Crystal record: Ga6P2NAs3 (P31m)

This crystal was modelled from Ga2PAs (P3m1; itself made from GaAs by substitution) by replacing 33.3% of the P by N in an ordered pattern.

Method
PBE: plane-wave DFT (our DFT code), gave the structure
HSE06: hybrid DFT (VASP), at the PBE geometry
PET-OMat-S: machine-learned potential, relaxed for itself
r2SCAN: meta-GGA DFT (our DFT code), relaxed for itself

Computing times, on virtual CPUs of a shared Intel Xeon (Granite Rapids) server
Method | k-points | One run
PBE (our DFT code) | 5×5×5 | 1.9 min on 1 CPU
r2SCAN (our DFT code) | 5×5×5 | 57 s on 1 CPU
HSE06 (VASP) | 3×3×3 | not given
PET-OMat-S | n/a | under 1 s on 1 CPU
One run is the wall time to compute the 12-atom cell from scratch, at fixed geometry with those k-points, plus any analysis of its bands, orbitals and charges, which differs between methods.

The formation energy's elemental references include orthorhombic P.

Structure
The crystal is trigonal, P31m (No. 157), with a = 6.670 Å, c = 6.342 Å. Its sites are N 1a (0, 0, 0.378); P 2b (1/3, 2/3, 0.373); Ga 1a (0, 0, 0.061), 2b (1/3, 2/3, 0.998), 3c (0, 0.2918, 0.481); As 3c (0, 0.3181, 0.873).

Properties
Property | PBE | HSE06 | PET-OMat-S | r2SCAN
Band gap (eV) | 0.00 | 0.44 | n/a | 0.22
Formation energy (eV/atom) | −0.284 | n/a | −0.293 | −0.395
Volume per atom (Å³) | 20.36 | n/a | 20.39 | 19.64
Bulk modulus (GPa) | 75 | n/a | 74 | n/a
Shear modulus (GPa) | 46 | n/a | 46 | n/a

It has no band gap in PBE.

Stability
At 0 K, PBE finds no imaginary vibration at the zone centre. Its PBE energy of mixing from Ga2PAs and Ga2NAs in the P3m1 structure is −22 meV/atom.